Computed properties of AuAgSn2 (P-6m2)

This crystal was built from AuCuSn2 (P-6m2; itself made from AuSn by substitution) by replacing Cu by Ag.

How was it computed?
VASP relaxed the cell in PBE, with PBE PAW potentials (Ag, Sn_d, Au), a 500 eV cutoff, Gaussian smearing of 0.1 eV. A copy was also relaxed with the machine-learned potential PET-OMat-S.

Computing times, on virtual CPUs of a shared server
Method | k-points | One run
PBE (VASP) | 10×10×4 | 2.5 min on 2 CPUs
PET-OMat-S | n/a | under 1 s on 1 CPU
One run is the wall time to compute the 8-atom cell from scratch, at fixed geometry with those k-points, plus any analysis of its bands, orbitals and charges, which differs between methods.

The density of states is a broadened average over interpolated bands, and can be 20% or more from the value at the Fermi level itself.

Where are the atoms?
The crystal is hexagonal (P-6m2). Its primitive cell in JSON:
{"lattice_angstrom": [[-2.2053, 3.8196, 0.0], [-2.2053, -3.8196, 0.0], [0.0, 0.0, 11.3395]], "species": ["Ag", "Ag", "Sn", "Sn", "Sn", "Sn", "Au", "Au"], "fractional": [[0.0, 0.0, 0.6239], [0.0, 0.0, 0.3761], [0.6667, 0.3333, 0.2459], [0.3333, 0.6667, 0.0], [0.6667, 0.3333, 0.7541], [0.3333, 0.6667, 0.5], [0.0, 0.0, 0.1263], [0.0, 0.0, 0.8737]]}

What does the calculation predict?
Property | Method and value
Formation energy (eV/atom) | PBE gives −0.088, PET-OMat-S gives −0.100
Volume per atom (Å³) | PBE gives 23.88, PET-OMat-S gives 23.99
Bulk modulus (GPa) | PET-OMat-S gives 62
Density of states at E_F (states/eV per atom) | PBE gives 0.39

It has no band gap in PBE.

What is known of its stability?
At 0 K, PET-OMat-S finds no imaginary vibration in a supercell of 32 atoms.